Pb4CuSe2Te3 (I4mm)

Pb4CuSe2Te3 was built from Pb4SnSe2Te3 (I4mm; itself made from PbTe by substitution) by replacing Sn by Mg, then replacing Mg by Cu.

r2SCAN: meta-GGA DFT (our DFT code), gave the structure
PBEsol: plane-wave DFT (our DFT code), relaxed for itself
PET-OMat-S: machine-learned potential, relaxed for itself
r2SCAN+rVV10: meta-GGA DFT (our DFT code), relaxed for itself

Computing times, on virtual CPUs of a shared AMD EPYC server
Method | k-points | One run
r2SCAN (our DFT code) | 8×8×8 | 2.3 min on 2 CPUs
r2SCAN (VASP) | 8×8×8 | not given
PBEsol (our DFT code) | 8×8×8 | 2.3 min on 1 CPU
r2SCAN+rVV10 (our DFT code) | 8×8×8 | 68 s on 2 CPUs
PET-OMat-S | n/a | under 1 s on 1 CPU
One run is the wall time to compute the 10-atom cell from scratch, at fixed geometry with those k-points, plus any analysis of its bands, orbitals and charges, which differs between methods.

A machine-learned potential finds that this structure, once disturbed, distorts and gains at least 56 meV per atom. The density of states is a broadened average over interpolated bands, and can be 20% or more from the value at the Fermi level itself.

The crystal is tetragonal (I4mm). Its primitive cell in fractional coordinates:
a, b, c = 4.419, 4.419, 15.713 Å; α, β, γ = 98.08°, 81.92°, 90°
Se 0.5951 0.4049 0.8097
Se 0.3871 0.6129 0.2258
Cu 0.3057 0.6943 0.3887
Te 0.0031 0.9969 0.9938
Te 0.2193 0.7807 0.5614
Te 0.7984 0.2016 0.4031
Pb 0.1032 0.8968 0.7936
Pb 0.6977 0.3023 0.6045
Pb 0.895 0.105 0.2101
Pb 0.4954 0.5046 0.0093

Property | r2SCAN | PBEsol | PET-OMat-S | r2SCAN+rVV10
Formation energy (eV/atom) | −0.348 | −0.240 | −0.280 | −0.340
Volume per atom (Å³) | 30.07 | 28.59 | 30.43 | 29.34
Density of states at E_F (states/eV per atom) | 0.47 | 0.45 | n/a | 0.46

It has no band gap in r2SCAN.

At 0 K, PET-OMat-S finds it unstable, with imaginary vibration at the zone centre (down to 78i cm⁻¹).